Relaxed structures: Hf2GeSiO8

One point defect at a time was put into Hf2GeSiO8: O vacancy (next to 1 Si); Hf vacancy (site 1 of 2); O interstitial. The perfect cell has 24 atoms. Its lattice was held, and the atoms relaxed.

Hf2GeSiO8 (I-4), relaxed in PBE (Quantum ESPRESSO):
{"group": "I-4", "cell": {"a": 4.829, "c": 10.595}, "sites": [["Ge", "2a", 0, 0, 0], ["Hf", "2b", 0, 0, 0.5], ["Hf", "2c", 0, 0.5, 0.25], ["O", "8g", 0.1655, 0.7519, 0.672], ["O", "8g", 0.168, 0.2774, 0.081], ["Si", "2d", 0, 0.5, 0.75]]}

A neutral O vacancy (next to 1 Si) in Hf2GeSiO8 (I-4), 24-atom cell, relaxed in PBE (Quantum ESPRESSO):
23
Lattice="-2.4147 2.4147 5.2977 2.4147 -2.4147 5.2977 4.8295 4.8295 0" pbc="T T T"
O 1.235 1.623 1.831
O 3.618 3.214 1.822
Hf 2.477 4.875 2.635
Si 0.101 2.546 2.772
O -0.787 1.196 3.465
O 4.04 1.164 3.459
O 5.626 3.609 3.483
O 1.61 1.053 4.446
O 3.181 3.733 4.407
Hf 4.774 0.016 5.344
Ge 2.393 2.405 5.305
Hf 4.819 4.827 5.287
O -1.093 1.59 6.148
O 1.045 3.234 6.113
O 5.893 3.212 6.128
O 3.744 1.626 6.181
O 1.22 0.823 7.137
O 3.631 4.03 7.108
Hf -0.011 2.404 7.924
Si 2.412 4.816 7.944
O 0.822 1.324 9.735
O 3.999 3.438 9.725
Ge 4.816 4.806 10.57

A neutral Hf vacancy (site 1 of 2) in Hf2GeSiO8 (I-4), 24-atom cell, spin-polarized, relaxed in PBE (Quantum ESPRESSO):
23
Lattice="-2.4147 2.4147 5.2977 2.4147 -2.4147 5.2977 4.8295 4.8295 0" pbc="T T T"
Ge 0 0 0.016
O 1.229 1.662 1.802
O 3.6 3.168 1.802
Hf 2.327 -0.07 2.635
Hf 2.503 4.9 2.635
O -0.861 1.362 3.39
O 5.69 3.468 3.39
O 3.957 1.147 3.491
O 0.872 3.683 3.491
O 1.867 1.214 4.348
O 2.962 3.615 4.348
Ge 2.415 2.415 5.678
O 3.983 1.662 6.103
O 0.846 3.168 6.103
O -1.185 1.55 6.286
O 6.014 3.279 6.286
O 1.533 1.116 7.088
O 3.297 3.713 7.088
Si 2.479 0.056 7.931
Si 2.351 4.773 7.931
O 0.821 1.309 9.716
O 4.009 3.52 9.716
Hf 2.415 2.415 10.575

A neutral O interstitial in Hf2GeSiO8 (I-4), 24-atom cell, relaxed in PBE (Quantum ESPRESSO):
25
Lattice="-2.4147 2.4147 5.2977 2.4147 -2.4147 5.2977 4.8295 4.8295 0" pbc="T T T"
O 1.205 1.597 1.823
O 3.564 3.127 1.779
Hf 2.5 4.736 2.649
Hf 2.327 -0.069 2.661
O 5.709 3.003 3.284
O 5.22 4.366 3.307
O 3.958 1.029 3.466
O -0.944 1.359 3.513
O 0.773 3.612 3.476
O 3.257 3.711 4.429
O 1.566 1.169 4.478
Ge 2.499 2.395 5.319
Hf 0.008 0.026 5.361
O 3.788 1.497 6.131
O -1.078 1.604 6.136
O 5.917 3.168 6.127
O 1.234 3.3 6.289
O 3.63 3.792 6.983
O 1.19 0.796 7.081
Si 2.217 4.399 7.612
Si 2.403 0.002 7.924
O 0.684 1.342 9.74
O 4.006 3.334 9.753
Ge 4.792 4.736 10.509
Hf 2.36 2.339 10.559
